Computed properties of WRu2Ga (Fm-3m)

This crystal was derived from WRu2Zn (Fm-3m) by replacing Zn by Ga.

r2SCAN: meta-GGA DFT (our DFT code), gave the structure
PBEsol: plane-wave DFT (our DFT code), relaxed for itself

Computing times, on virtual CPUs of a shared AMD EPYC server
Method | k-points | One run
r2SCAN (our DFT code) | 11×11×11 | 20 s on 1 CPU
PBEsol (our DFT code) | 11×11×11 | 17 s on 1 CPU
r2SCAN-L (VASP) | 11×11×11 | not given
revTPSS (VASP) | 11×11×11 | not given
HSE06 (our DFT code) | 9×9×9 | 30 s on 4 CPUs
One run is the wall time to compute the 4-atom cell from scratch, at fixed geometry with those k-points, plus any analysis of its bands, orbitals and charges, which differs between methods.

A machine-learned potential finds that this structure, once disturbed, distorts and gains at least 16 meV per atom. The plasma energy is the unscreened one, from the bands' slopes on the Fermi surface, which was sampled on a fine grid of its own, and not on the k-mesh. It is not the plasmon's energy, which is shifted by transitions between bands. Among metals that have been measured, Drude fits to optical data mostly come within 10% of such values for simple and noble metals. They are up to about 40% lower for transition metals and their compounds, and lower still for strongly correlated ones. Spin-orbit coupling can matter with W: in tests on metals with 5d elements, it lowered the plasma energy by 5% typically and 17% at most. The product ρλ of resistivity and mean free path follows from the Fermi surface alone, which was sampled on a fine grid of its own, and not on the k-mesh. It assumes one mean free path λ for all electrons, and gives neither ρ nor λ by itself. The smaller it is, the less resistivity a thin film's or wire's surfaces add. As a guide to real films it is rough: among metals that have been measured, fits to resistivity against thickness match it for some, and are larger for most, at times tenfold. Spin-orbit coupling can matter with W: in tests on W and Pt, it raised ρλ by 10 to 25%.

The crystal is cubic (Fm-3m). Its primitive cell in JSON:
{"lattice_angstrom": [[0.0, 3.0504, 3.0504], [3.0504, 0.0, 3.0504], [3.0504, 3.0504, 0.0]], "species": ["Ga", "Ru", "Ru", "W"], "fractional": [[0.5, 0.5, 0.5], [0.25, 0.25, 0.25], [0.75, 0.75, 0.75], [0.0, 0.0, 0.0]]}

Formation energy (eV/atom): r2SCAN gives −0.148, PBEsol gives −0.121
Volume per atom (Å³): r2SCAN gives 14.19, PBEsol gives 14.04
Drude plasma energy (mean over directions), in eV: r2SCAN gives 3.89, PBEsol gives 3.90
Resistivity times mean free path, ρλ (mean over directions), in 10⁻¹⁶ Ω m²: r2SCAN gives 8.33, PBEsol gives 8.47

It has no band gap in r2SCAN, and the states at the Fermi level are mainly Ru d and W d. It has none in HSE06 either.

At 0 K, PBEsol finds it unstable against strain, though local-orbital PBEsol in the program CP2K finds no imaginary vibration at the zone centre.